Relaxed structures: Fe2Ir4GaAl

In Fe2Ir4GaAl, one Ir atom in 16 was replaced by Co, Ru or Ag. All runs used one cell of 32 atoms, in which the atoms and the lattice relaxed.

Co substituting for Ir in Fe2Ir4GaAl (P4/mmm), 1 in 16, spin-polarized, relaxed in PBEsol:
32
Lattice="0 8.4279 0 -8.432 0 0 4.216 4.2139 5.9642" pbc="T T T"
Fe 0 0.062 0.047
Al -6.34 2.107 0.013
Al -2.092 2.107 0.013
Fe 0 4.152 0.047
Ir -4.216 2.107 1.489
Co 0 2.107 1.487
Ir -6.324 4.211 1.483
Ir -2.108 4.211 1.483
Ir -4.216 6.321 1.484
Ir 0 6.321 1.483
Ir -6.324 8.431 1.483
Ir -2.108 8.431 1.483
Fe -2.042 2.107 2.938
Fe 2.042 2.107 2.938
Ga -4.216 4.204 2.991
Ga 0 4.181 2.96
Fe -6.323 6.321 2.981
Fe -2.109 6.321 2.981
Ga -4.216 8.438 2.991
Ga 0 8.461 2.96
Ir -2.111 4.212 4.481
Ir 2.111 4.212 4.481
Ir -4.216 6.321 4.488
Ir 0 6.321 4.475
Ir -2.111 8.43 4.481
Ir 2.111 8.43 4.481
Ir -4.216 10.535 4.482
Ir 0 10.535 4.483
Fe 0 4.215 5.963
Fe 0 8.426 5.963
Al -2.12 10.535 5.957
Al 2.12 10.535 5.957

Co substituting for Ir in Fe2Ir4GaAl (P4/mmm), 1 in 16, spin-polarized, relaxed in r2SCAN:
32
Lattice="0 8.4825 0 -8.4877 0 0 4.2438 4.2413 6.0071" pbc="T T T"
Fe 0 0.05 0.037
Al -6.376 2.121 0.008
Al -2.112 2.121 0.008
Fe -4.244 4.243 0.002
Fe 0 4.192 0.037
Fe -4.244 8.481 0.002
Ir -4.244 2.121 1.497
Co 0 2.121 1.497
Ir -6.368 4.236 1.493
Ir -2.119 4.236 1.493
Ir -4.244 6.362 1.492
Ir 0 6.362 1.493
Ir -6.368 8.488 1.493
Ir -2.119 8.488 1.493
Fe -2.07 2.121 2.969
Fe 2.07 2.121 2.969
Ga -4.244 4.236 3.009
Ga 0 4.213 2.985
Fe -6.361 6.362 3.001
Fe -2.126 6.362 3.001
Ga -4.244 8.488 3.009
Ga 0 8.511 2.985
Ir -2.124 4.24 4.515
Ir 2.124 4.24 4.515
Ir -4.244 6.362 4.524
Ir 0 6.362 4.509
Ir -2.124 8.484 4.515
Ir 2.124 8.484 4.515
Ir -4.244 10.603 4.515
Ir 0 10.603 4.514
Al -2.131 10.603 6.002
Al 2.131 10.603 6.002

Ru substituting for Ir in Fe2Ir4GaAl (P4/mmm), 1 in 16, spin-polarized, relaxed in PBEsol:
32
Lattice="0 8.45 0 -8.4517 0 0 4.2258 4.225 5.9779" pbc="T T T"
Fe 0 0.02 0.015
Al -6.348 2.113 0.007
Al -2.104 2.113 0.007
Fe 0 4.205 0.015
Ir -4.226 2.113 1.487
Ru 0 2.113 1.492
Ir -6.333 4.23 1.486
Ir -2.119 4.23 1.486
Ir -4.226 6.338 1.486
Ir 0 6.338 1.485
Ir -6.333 8.445 1.486
Ir -2.119 8.445 1.486
Fe -2.091 2.113 2.974
Fe 2.091 2.113 2.974
Ga -4.226 4.222 2.991
Ga 0 4.211 2.979
Fe -2.112 6.338 2.989
Fe 2.112 6.338 2.989
Ga -4.226 8.453 2.991
Ga 0 8.464 2.979
Ir -2.114 4.225 4.492
Ir 2.114 4.225 4.492
Ir -4.226 6.338 4.486
Ir 0 6.338 4.489
Ir -2.114 8.45 4.492
Ir 2.114 8.45 4.492
Ir -4.226 10.563 4.492
Ir 0 10.563 4.501
Fe 0 4.226 5.977
Fe 0 8.449 5.977
Al -2.117 10.563 5.975
Al 2.117 10.563 5.975

Ru substituting for Ir in Fe2Ir4GaAl (P4/mmm), 1 in 16, spin-polarized, relaxed in r2SCAN:
32
Lattice="0 8.5005 0 -8.5027 0 0 4.2514 4.2503 6.0156" pbc="T T T"
Fe 0 0.018 0.013
Al -6.387 2.125 0.007
Al -2.116 2.125 0.007
Fe 0 4.232 0.013
Ir -4.251 2.125 1.495
Ru 0 2.125 1.502
Ir -6.37 4.256 1.495
Ir -2.132 4.256 1.495
Ir -4.251 6.375 1.495
Ir 0 6.375 1.495
Ir -6.37 8.495 1.495
Ir -2.132 8.495 1.495
Fe -2.107 2.125 2.995
Fe 2.107 2.125 2.995
Ga -4.251 4.248 3.01
Ga 0 4.236 2.998
Fe -2.126 6.375 3.007
Fe 2.126 6.375 3.007
Ga -4.251 8.503 3.01
Ga 0 8.515 2.998
Ir -2.126 4.251 4.521
Ir 2.126 4.251 4.521
Ir -4.251 6.375 4.514
Ir 0 6.375 4.518
Ir -2.126 8.5 4.521
Ir 2.126 8.5 4.521
Ir -4.251 10.626 4.521
Ir 0 10.626 4.531
Fe 0 4.251 6.015
Fe 0 8.5 6.015
Al -2.129 10.626 6.013
Al 2.129 10.626 6.013

Ag substituting for Ir in Fe2Ir4GaAl (P4/mmm), 1 in 16, spin-polarized, relaxed in PBEsol:
32
Lattice="0 8.469 0 -8.4693 0 0 4.2346 4.2345 5.9938" pbc="T T T"
Fe -4.235 4.253 0.014
Al -6.352 6.352 0
Al -2.118 6.352 0
Fe -4.235 8.45 0.014
Ir -4.235 2.117 1.483
Ag 0 2.117 1.493
Ir -6.351 4.235 1.49
Ir -2.118 4.235 1.49
Ir -4.235 6.352 1.492
Ir 0 6.352 1.499
Ir -6.351 8.469 1.49
Ir -2.118 8.469 1.49
Ga -4.235 4.233 2.998
Ga 0 4.251 3.008
Fe -6.333 6.352 2.984
Fe -2.136 6.352 2.984
Ga -4.235 8.47 2.998
Ga 0 8.453 3.008
Fe -6.33 10.586 3.011
Fe -2.139 10.586 3.011
Ir -2.112 4.24 4.504
Ir 2.112 4.24 4.504
Ir -4.235 6.352 4.503
Ir 0 6.352 4.502
Ir -2.112 8.464 4.504
Ir 2.112 8.464 4.504
Ir -4.235 10.586 4.507
Ir 0 10.586 4.506
Al -2.092 6.352 5.976
Al 2.092 6.352 5.976
Fe -4.235 8.489 5.978
Fe -4.235 12.684 5.978

Ag substituting for Ir in Fe2Ir4GaAl (P4/mmm), 1 in 16, spin-polarized, relaxed in r2SCAN:
32
Lattice="0 8.5225 0 -8.5225 0 0 4.2612 4.2612 6.0356" pbc="T T T"
Fe -4.261 4.275 0.01
Al -6.39 6.392 0.002
Al -2.132 6.392 0.002
Fe -4.261 8.509 0.01
Ir -4.261 2.131 1.493
Ag 0 2.131 1.502
Ir -6.387 4.265 1.5
Ir -2.135 4.265 1.5
Ir -4.261 6.392 1.5
Ir 0 6.392 1.507
Ir -6.387 8.519 1.5
Ir -2.135 8.519 1.5
Ga -4.261 4.264 3.016
Ga 0 4.279 3.03
Fe -6.378 6.392 3.008
Fe -2.144 6.392 3.008
Ga -4.261 8.52 3.016
Ga 0 8.505 3.03
Fe -6.373 10.653 3.031
Fe -2.15 10.653 3.031
Ir -2.126 4.266 4.537
Ir 2.126 4.266 4.537
Ir -4.261 6.392 4.532
Ir 0 6.392 4.535
Ir -2.126 8.518 4.537
Ir 2.126 8.518 4.537
Ir -4.261 10.653 4.538
Ir 0 10.653 4.544
Al -2.103 6.392 6.016
Al 2.103 6.392 6.016
Fe -4.261 8.54 6.022
Fe -4.261 12.766 6.022
